Crystal record: TaIrNi (Imm2)

TaIrNi was derived from TaIrAu (Imm2) by replacing Au by Ni.

Method
We optimised the atoms and lattice with plane-wave r2SCAN in our DFT code, keeping the symmetry. For comparison we relaxed it with the hybrid HSE06 (our DFT code).

Computing times, on virtual CPUs of a shared AMD EPYC server
Method | k-points | One run
r2SCAN (our DFT code) | 12×12×12 | 94 s on 1 CPU
r2SCAN+rVV10 (VASP) | 12×12×12 | not given
HSE06 (our DFT code) | 10×10×10 | 64 s on 4 CPUs
One run is the wall time to compute the 3-atom cell from scratch, at fixed geometry with those k-points, plus any analysis of its bands, orbitals and charges, which differs between methods.

The properties listed below are for a state with no moment on Ni. The plasma energy is the unscreened one, from the bands' slopes on the Fermi surface, which was sampled on a fine grid of its own, and not on the k-mesh. It is not the plasmon's energy, which is shifted by transitions between bands. Among metals that have been measured, Drude fits to optical data mostly come within 10% of such values for simple and noble metals. They are up to about 40% lower for transition metals and their compounds, and lower still for strongly correlated ones. The mean over directions is a root mean square. Spin-orbit coupling can matter with Ir and Ta: in tests on metals with 5d elements, it lowered the plasma energy by 5% typically and 17% at most. The product ρλ of resistivity and mean free path follows from the Fermi surface alone, which was sampled on a fine grid of its own, and not on the k-mesh. It assumes one mean free path λ for all electrons, and gives neither ρ nor λ by itself. The smaller it is, the less resistivity a thin film's or wire's surfaces add. As a guide to real films it is rough: among metals that have been measured, fits to resistivity against thickness match it for some, and are larger for most, at times tenfold. The mean over directions is a harmonic one. Spin-orbit coupling can matter with Ir and Ta: in tests on W and Pt, it raised ρλ by 10 to 25%. HSE06 tends to make a metal's bands too wide and its moments too large, so a GGA is often nearer to measurement.

Structure
data_TaIrNi
_symmetry_space_group_name_H-M 'Imm2'
_symmetry_Int_Tables_number 44
_cell_length_a 2.959
_cell_length_b 3.512
_cell_length_c 8.219
_cell_angle_alpha 90
_cell_angle_beta 90
_cell_angle_gamma 90
loop_
_atom_site_label
_atom_site_fract_x
_atom_site_fract_y
_atom_site_fract_z
Ta1 0 0 0.9894
Ir1 0 0 0.6581
Ni1 0 0 0.3273

Properties
Property | r2SCAN | HSE06
Formation energy (eV/atom) | −0.454 | −0.517
Volume per atom (Å³) | 14.23 | 14.18
Drude plasma energy (mean over directions), in eV | 3.82 | n/a
Resistivity times mean free path, ρλ (mean over directions), in 10⁻¹⁶ Ω m² | 15.2 | n/a

It has no band gap in r2SCAN, and the states at the Fermi level are mainly Ni d, Ta d and Ir d. It has none in HSE06 either.

Stability
At 0 K, r2SCAN finds no imaginary vibration at the zone centre, though PBEsol in our DFT code finds an imaginary vibration in a supercell of 375 atoms, which may only come from too few k-points. The machine-learned potential SevenNet-0 relaxes the crystal into a higher symmetry, or very nearly so.